Computed properties of CaZn2PSb (P3m1)

CaZn2PSb was built from SrCd2PSb (P3m1; itself made from SrCd2P2 by substitution) by replacing Sr by Ca, then replacing Cd by Zn.

The geometry is from PBEsol (VASP, 450 eV cutoff) under symmetry constraints. Values from the machine-learned potential PET-MAD-S 1.6 follow a separate relaxation.

Computing times, on virtual CPUs of a shared server
Method | k-points | One run
PBEsol (VASP) | 10×10×5 | 69 s on 1 CPU
r2SCAN+rVV10 (VASP) | 10×10×5 | 6.9 min on 2 CPUs
PET-MAD-S 1.6 | n/a | under 1 s on 1 CPU
One run is the wall time to compute the 5-atom cell from scratch, at fixed geometry with those k-points, plus any analysis of its bands, orbitals and charges, which differs between methods.

The density of states is a broadened average over interpolated bands, and can be 20% or more from the value at the Fermi level itself. The formation energy's elemental references include orthorhombic P.

The crystal is trigonal, P3m1 (No. 156), with a = 4.197 Å, c = 7.076 Å. Its sites are P 1a (0, 0, 0.738); Ca 1c (2/3, 1/3, 0.975); Zn 1a (0, 0, 0.391), 1b (1/3, 2/3, 0.643); Sb 1b (1/3, 2/3, 0.253).

Property | PBEsol | PET-MAD-S 1.6
Formation energy (eV/atom) | −0.522 | −0.665
Volume per atom (Å³) | 21.59 | 22.09
Bulk modulus (GPa) | n/a | 57
Density of states at E_F (states/eV per atom) | 0.05 | n/a

It has no band gap in PBEsol.

At 0 K, PET-MAD-S 1.6 finds no imaginary vibration in a supercell of 20 atoms.